Relaxed structures: InGaSb2

In InGaSb2, every Sb atom was replaced by P, As or Bi. Each began in the structure of InGaSb2, and the atoms and the lattice relaxed within its symmetry.

InGaSb2 (R-3m), unstable to distortion according to a learned potential, relaxed in vdW-DF-cx (SIESTA):
{"group": "R-3m", "cell": {"a": 4.186, "c": 20.705}, "sites": [["Ga", "3a", 0, 0, 0], ["In", "3b", 0, 0, 0.5], ["Sb", "6c", 0, 0, 0.2564]]}

InGaP2 (R-3m), relaxed in vdW-DF-cx (SIESTA):
{"group": "R-3m", "cell": {"a": 3.782, "c": 18.537}, "sites": [["Ga", "3a", 0, 0, 0], ["In", "3b", 0, 0, 0.5], ["P", "6c", 0, 0, 0.2575]]}

InGaAs2 (R-3m), relaxed in PBE (VASP):
{"group": "R-3m", "cell": {"a": 3.925, "c": 19.48}, "sites": [["As", "6c", 0, 0, 0.2577], ["Ga", "3a", 0, 0, 0], ["In", "3b", 0, 0, 0.5]]}

InGaAs2 (R-3m), relaxed in vdW-DF-cx (SIESTA):
{"group": "R-3m", "cell": {"a": 3.915, "c": 19.366}, "sites": [["As", "6c", 0, 0, 0.2569], ["Ga", "3a", 0, 0, 0], ["In", "3b", 0, 0, 0.5]]}

InGaBi2 (R-3m), relaxed in vdW-DF-cx (SIESTA):
{"group": "R-3m", "cell": {"a": 4.308, "c": 21.264}, "sites": [["Bi", "6c", 0, 0, 0.2563], ["Ga", "3a", 0, 0, 0], ["In", "3b", 0, 0, 0.5]]}

InGaAs2 (R-3m), held on the lattice of InGaSb2, relaxed in r2SCAN (VASP):
{"group": "R-3m", "cell": {"a": 4.156, "c": 20.771}, "sites": [["As", "6c", 0, 0, 0.2577], ["Ga", "3a", 0, 0, 0], ["In", "3b", 0, 0, 0.5]]}

InGaAs2 (R-3m), held on the lattice of InGaSb2, relaxed in vdW-DF-cx (SIESTA):
{"group": "R-3m", "cell": {"a": 4.185, "c": 20.716}, "sites": [["As", "6c", 0, 0, 0.2594], ["Ga", "3a", 0, 0, 0], ["In", "3b", 0, 0, 0.5]]}
